Relaxed structures: HfZr3O8

In HfZr3O8, every Hf atom was replaced by Si, Ti, Ge or Nb. Each began in the structure of HfZr3O8, and the atoms and the lattice relaxed within its symmetry.

GeZr3O8 (Pmmm), held on the lattice of HfZr3O8, relaxed in r2SCAN:
{"group": "Pmmm", "cell": {"a": 3.593, "b": 5.082, "c": 7.187}, "sites": [["Ge", "1c", 0, 0, 0.5], ["O", "2o", 0.5, 0.2523, 0], ["O", "2p", 0.5, 0.2373, 0.5], ["O", "4u", 0, 0.2434, 0.2617], ["Zr", "1a", 0, 0, 0], ["Zr", "2t", 0.5, 0.5, 0.2572]]}

GeZr3O8 (Pmmm), held on the lattice of HfZr3O8, relaxed in PBEsol:
{"group": "Pmmm", "cell": {"a": 3.577, "b": 5.059, "c": 7.155}, "sites": [["Ge", "1c", 0, 0, 0.5], ["O", "2o", 0.5, 0.2523, 0], ["O", "2p", 0.5, 0.2378, 0.5], ["O", "4u", 0, 0.2443, 0.2601], ["Zr", "1a", 0, 0, 0], ["Zr", "2t", 0.5, 0.5, 0.2559]]}
